Relaxed structures: CaSc2Zr3N6

One point defect at a time was put into CaSc2Zr3N6: Zr vacancy (site 1 of 2); H interstitial. The perfect cell has 36 atoms. Its lattice was held, and the atoms relaxed.

CaSc2Zr3N6 (P-1), relaxed in r2SCAN:
{"group": "P-1", "cell": {"a": 3.243, "b": 6.529, "c": 7.276, "alpha": 103.1, "beta": 102.88, "gamma": 90.0}, "sites": [["Ca", "1a", 0, 0, 0], ["N", "2i", 0.1672, 0.5837, 0.3343], ["N", "2i", 0.1731, 0.0853, 0.3463], ["N", "2i", 0.4993, 0.2687, 0.9982], ["Sc", "2i", 0.3323, 0.6651, 0.6646], ["Zr", "1c", 0, 0.5, 0], ["Zr", "2i", 0.3331, 0.1673, 0.6663]]}

A neutral Zr vacancy (site 1 of 2) in CaSc2Zr3N6 (P-1), 36-atom cell, relaxed in r2SCAN:
{"group": "P-1", "cell": {"a": 7.29, "b": 8.6, "c": 8.6, "alpha": 111.11, "beta": 94.58, "gamma": 115.04}, "sites": [["Ca", "1g", 0, 0.5, 0.5], ["Ca", "2i", 0.0173, 0.839, 0.8358], ["N", "2i", 0.0781, 0.3641, 0.0213], ["N", "2i", 0.082, 0.7035, 0.3563], ["N", "2i", 0.0905, 0.0352, 0.6872], ["N", "2i", 0.2533, 0.0938, 0.1035], ["N", "2i", 0.2599, 0.7354, 0.747], ["N", "2i", 0.2664, 0.4175, 0.4262], ["N", "2i", 0.4071, 0.7895, 0.1491], ["N", "2i", 0.4168, 0.4741, 0.8073], ["N", "2i", 0.4169, 0.1376, 0.4693], ["Sc", "2i", 0.3286, 0.6075, 0.2781], ["Sc", "2i", 0.3364, 0.2732, 0.9456], ["Sc", "2i", 0.3399, 0.9486, 0.6178], ["Zr", "2i", 0.1643, 0.2246, 0.5558], ["Zr", "2i", 0.1747, 0.8914, 0.2146], ["Zr", "2i", 0.1778, 0.5684, 0.8913], ["Zr", "2i", 0.4963, 0.3243, 0.3252]]}

A neutral Zr vacancy (site 1 of 2) in CaSc2Zr3N6 (P-1), 36-atom cell, relaxed in PBEsol (doubtful: it relaxed to a cell whose proportions differ from the given one's by over 8%):
{"group": "P-1", "cell": {"a": 7.236, "b": 8.536, "c": 8.536, "alpha": 111.1, "beta": 94.58, "gamma": 115.05}, "sites": [["Ca", "1g", 0, 0.5, 0.5], ["Ca", "2i", 0.0163, 0.8386, 0.8358], ["N", "2i", 0.0788, 0.3644, 0.0216], ["N", "2i", 0.0823, 0.7029, 0.3563], ["N", "2i", 0.0897, 0.0347, 0.6877], ["N", "2i", 0.2537, 0.0937, 0.1024], ["N", "2i", 0.26, 0.7366, 0.747], ["N", "2i", 0.2659, 0.4178, 0.4257], ["N", "2i", 0.4077, 0.7905, 0.1486], ["N", "2i", 0.4169, 0.1377, 0.4699], ["N", "2i", 0.4169, 0.4737, 0.8072], ["Sc", "2i", 0.329, 0.6078, 0.2782], ["Sc", "2i", 0.3364, 0.2736, 0.9456], ["Sc", "2i", 0.3395, 0.9482, 0.6174], ["Zr", "2i", 0.1649, 0.2243, 0.5557], ["Zr", "2i", 0.1743, 0.8915, 0.2153], ["Zr", "2i", 0.177, 0.5673, 0.8911], ["Zr", "2i", 0.4967, 0.3251, 0.3258]]}

A neutral H interstitial in CaSc2Zr3N6 (P-1), 36-atom cell, relaxed in r2SCAN:
37
Lattice="1.5212 3.2428 -6.3496 -7.0927 4.8643 -0.0034 7.0927 4.8643 0.0034" pbc="T T T"
H 2.757 4.864 -6.06
N 3.908 6.64 -5.783
N -3.184 7.951 -5.787
N 3.854 9.728 -5.805
Zr -1.093 4.864 -5.286
Zr 5.994 6.491 -5.299
Zr -1.102 8.103 -5.288
N 1.101 11.348 -4.65
N 1.022 4.866 -4.608
N 1.097 8.107 -4.642
Sc 3.379 4.865 -4.269
Sc -3.701 6.483 -4.22
Sc 3.4 8.114 -4.23
N -1.484 6.48 -3.694
N 5.607 8.118 -3.707
N -1.49 9.723 -3.721
Zr 0.756 3.238 -3.17
Zr 0.751 6.486 -3.173
Zr 0.764 9.734 -3.169
N 3.003 6.483 -2.651
N 3.001 3.242 -2.639
N -4.096 4.867 -2.635
Sc -1.878 4.867 -2.117
Sc 5.229 6.484 -2.139
Sc -1.881 8.105 -2.128
N 0.339 1.619 -1.793
N 0.424 4.867 -1.701
N 0.424 8.105 -1.709
Zr 2.621 4.858 -1.064
Zr -4.512 6.484 -1.012
Zr 2.621 8.111 -1.05
N -2.331 6.487 -0.553
N -2.319 3.239 -0.545
N 4.773 4.868 -0.546
Ca 0.008 0.007 -0.001
Ca 0.008 3.236 -0.002
Ca 0 6.485 0

A neutral H interstitial in CaSc2Zr3N6 (P-1), 36-atom cell, relaxed in PBEsol (doubtful: it relaxed to a cell whose proportions differ from the given one's by over 8%):
37
Lattice="1.51 3.2191 -6.3023 -7.0395 4.8286 -0.0032 7.0395 4.8286 0.0032" pbc="T T T"
H 2.723 4.829 -6.009
N 3.821 9.657 -5.762
N 3.866 6.574 -5.74
N -3.172 7.911 -5.746
Zr 5.951 6.443 -5.257
Zr -1.082 4.828 -5.248
Zr -1.09 8.044 -5.248
N 1.029 4.83 -4.584
N 1.091 8.05 -4.613
N 1.094 11.264 -4.619
Sc 3.357 4.829 -4.229
Sc -3.673 6.437 -4.191
Sc 3.374 8.053 -4.199
N -1.474 6.433 -3.668
N 5.566 8.057 -3.679
N -1.477 9.653 -3.688
Zr 0.747 6.438 -3.151
Zr 0.752 3.215 -3.148
Zr 0.758 9.662 -3.145
N 2.981 3.217 -2.619
N -4.063 4.832 -2.618
N 2.983 6.437 -2.629
Sc -1.862 4.83 -2.104
Sc 5.19 6.437 -2.119
Sc -1.864 8.045 -2.111
N 0.343 1.608 -1.763
N 0.416 4.833 -1.687
N 0.416 8.044 -1.692
Zr 2.598 4.823 -1.056
Zr -4.475 6.437 -1.012
Zr 2.599 8.051 -1.045
N -2.299 3.218 -0.541
N 4.74 4.831 -0.542
N -2.308 6.439 -0.548
Ca 0.005 3.218 -0.004
Ca -7.035 4.83 -0.004
Ca -0.001 6.438 0
